Computed properties of Y2Mg3Ag5 (Amm2)

Y2Mg3Ag5 was modelled from LaCd4 (Cmcm; itself made from LaZn4 by substitution) by replacing 37.5% of the Cd by Mg in an ordered pattern, then replacing La by Y, then replacing Cd by Ag.

How was it computed?
We optimised the atoms and lattice with plane-wave r2SCAN in VASP, keeping the symmetry. For comparison we relaxed it with PBEsol (VASP) and the machine-learned potential PET-MAD-S 1.6.

Computing times, on virtual CPUs of a shared AMD EPYC server
Method | k-points | One run
r2SCAN (VASP) | 6×5×6 | not given
r2SCAN (GPAW) | 6×5×6 | 5.4 min on 8 CPUs
PBEsol (VASP) | 6×5×6 | not given
SCAN (VASP) | 6×5×6 | not given
PET-MAD-S 1.6 | n/a | under 1 s on 1 CPU
One run is the wall time to compute the 10-atom cell from scratch, at fixed geometry with those k-points, plus any analysis of its bands, orbitals and charges, which differs between methods.

A machine-learned potential finds that this structure, once disturbed, distorts and gains at least 78 meV per atom. The density of states is a broadened average over interpolated bands, and can be 20% or more from the value at the Fermi level itself.

Where are the atoms?
data_Y2Mg3Ag5
_symmetry_space_group_name_H-M 'Amm2'
_symmetry_Int_Tables_number 38
_cell_length_a 6.166
_cell_length_b 6.626
_cell_length_c 10.811
_cell_angle_alpha 90
_cell_angle_beta 90
_cell_angle_gamma 90
loop_
_atom_site_label
_atom_site_fract_x
_atom_site_fract_y
_atom_site_fract_z
Ag1 0.244 0.2109 0.0012
Mg1 0.5 0 0.8465
Mg2 0 0 0.4046
Mg3 0.5 0 0.5862
Ag2 0 0 0.1708
Y1 0 0 0.7337
Y2 0.5 0 0.2532

What does the calculation predict?
Property | r2SCAN | PBEsol | PET-MAD-S 1.6
Formation energy (eV/atom) | −0.081 | −0.076 | −0.084
Volume per atom (Å³) | 22.09 | 21.57 | 22.09
Density of states at E_F (states/eV per atom) | 0.62 | 0.69 | n/a

It has no band gap in r2SCAN, and the states at the Fermi level are mainly Y d and Ag p.

What is known of its stability?
At 0 K, PET-MAD-S 1.6 finds a vibration that is very soft or unstable.